Computed properties of LaSc2AlN4 (I-4m2)

LaSc2AlN4 was derived from YSc2GaN4 (I-4m2; itself made from YSc3N4 by substitution) by replacing Y by In, then replacing Ga by Al, then replacing In by La.

Method
r2SCAN: meta-GGA DFT (VASP), gave the structure
PBE: plane-wave DFT (VASP), relaxed for itself
PET-MAD-S 1.6: machine-learned potential, relaxed for itself
LDA: plane-wave DFT (Quantum ESPRESSO), at the r2SCAN geometry

Computing times, on virtual CPUs of a shared server
Method | k-points | One run
r2SCAN (VASP) | 11×11×11 | not given
PBE (VASP) | 11×11×11 | not given
LDA (Quantum ESPRESSO) | 11×11×11 | 8 min on 2 CPUs
PET-MAD-S 1.6 | n/a | under 1 s on 1 CPU
One run is the wall time to compute the 8-atom cell from scratch, at fixed geometry with those k-points, plus any analysis of its bands, orbitals and charges, which differs between methods.

A machine-learned potential finds that this structure, once disturbed, distorts and gains at least 214 meV per atom.

Structure
The crystal is tetragonal (I-4m2). Its primitive cell in POSCAR format:
LaSc2AlN4
1.0
-2.3575 4.6153 -2.3574
2.3575 4.6153 2.3574
2.3574 -4.6153 -2.3575
N Sc Al La
4 2 1 1
Direct
0.5283 0.0283 0.5
0.2672 0.2672 0
0.9717 0.4717 0.5
0.7328 0.7328 0
0.5 0.5 0
0.25 0.75 0.5
0.75 0.25 0.5
0 0 0

La has 6 N at 2.37 to 2.47 Å; Sc has 6 N at 2.15 to 2.57 Å; Al has 6 N at 2.05 to 2.36 Å.

Properties
Property | r2SCAN | PBE | PET-MAD-S 1.6 | LDA
Band gap (eV) | 0.18 | 0.00 | n/a | 0.00
Formation energy (eV/atom) | −1.417 | −1.174 | −1.443 | n/a
Volume per atom (Å³) | 12.83 | 12.97 | 12.79 | n/a

The r2SCAN gap is so narrow that the bands may be crossed or inverted.

Stability
At 0 K, PET-MAD-S 1.6 finds it unstable, with imaginary vibration at the zone centre (down to 304i cm⁻¹).